Relaxed structures: NaS

The amount of Ca in strained NaS was varied, by putting it in place of one Na atom (site 2 of 2) in cells of 32 and 8 atoms. In each cell the atoms and the lattice normal to the strained plane relaxed.

NaS (Cmcm), under +1.5% of biaxial strain in the (11-20) plane, relaxed in PBEsol (VASP):
{"group": "Cmcm", "cell": {"a": 4.417, "b": 7.834, "c": 10.187}, "sites": [["Na", "4a", 0, 0, 0], ["Na", "4c", 0, 0.3367, 0.25], ["S", "8f", 0, 0.3325, 0.644]]}

NaS (Cmcm), under +1.5% of biaxial strain in the (11-20) plane, relaxed in PBE+D3(BJ) (CP2K):
{"group": "Cmcm", "cell": {"a": 4.404, "b": 7.834, "c": 10.187}, "sites": [["Na", "4a", 0, 0, 0], ["Na", "4c", 0, 0.3378, 0.25], ["S", "8f", 0, 0.3319, 0.6428]]}

Ca substituting for Na (site 2 of 2) in NaS (Cmcm), under +1.5% of biaxial strain in the (11-20) plane, 6.25% Ca, relaxed in PBEsol (VASP):
{"group": "Fmm2", "cell": {"a": 8.796, "b": 20.375, "c": 15.668}, "sites": [["Ca", "4a", 0, 0, 0.543], ["Na", "4a", 0, 0, 0.0446], ["Na", "8b", 0.25, 0.25, 0.4569], ["Na", "8c", 0, 0.1287, 0.3717], ["Na", "8c", 0, 0.1293, 0.8761], ["Na", "8c", 0, 0.2478, 0.7057], ["Na", "8d", 0.2499, 0, 0.7934], ["Na", "16e", 0.2433, 0.129, 0.1265], ["S", "8c", 0, 0.0534, 0.2094], ["S", "8c", 0, 0.0549, 0.7047], ["S", "8c", 0, 0.1938, 0.541], ["S", "8c", 0, 0.1979, 0.0408], ["S", "16e", 0.2457, 0.0552, 0.4607], ["S", "16e", 0.2499, 0.1965, 0.2911]]}

Ca substituting for Na (site 2 of 2) in NaS (Cmcm), under +1.5% of biaxial strain in the (11-20) plane, 25% Ca, spin-polarized, relaxed in PBEsol (VASP):
8
Lattice="0 0 -4.2835 0 3.917 -2.1418 10.1874 0 0" pbc="T T T"
S 6.26 2.586 -4.284
S 9.022 2.586 -4.284
Na 2.547 2.674 -4.284
S 1.477 1.326 -2.142
S 3.616 1.326 -2.142
Ca 7.641 1.273 -2.142
Na 0.207 3.906 -2.142
Na 4.887 3.906 -2.142

Ca substituting for Na (site 2 of 2) in NaS (Cmcm), under +1.5% of biaxial strain in the (11-20) plane, 25% Ca, spin-polarized, relaxed in TPSS (VASP):
8
Lattice="0 0 -4.3694 0 3.917 -2.1847 10.1874 0 0" pbc="T T T"
Na 2.547 2.65 -4.369
S 6.245 2.6 -4.369
S 9.036 2.6 -4.369
S 1.472 1.317 -2.185
S 3.622 1.317 -2.185
Ca 7.641 1.29 -2.185
Na 0.212 3.906 -2.185
Na 4.882 3.906 -2.185

Ca substituting for Na (site 2 of 2) in NaS (Cmcm), under +1.5% of biaxial strain in the (11-20) plane, 25% Ca, spin-polarized, relaxed in PBE+D3(BJ) (CP2K):
8
Lattice="0 0 -4.2838 0 3.917 -2.1419 10.1874 0 0" pbc="T T T"
S 6.243 2.579 -4.284
S 9.038 2.579 -4.284
Na 2.547 2.678 -4.284
S 1.469 1.327 -2.142
S 3.625 1.327 -2.142
Ca 7.641 1.263 -2.142
Na 0.176 3.916 -2.142
Na 4.918 3.916 -2.142
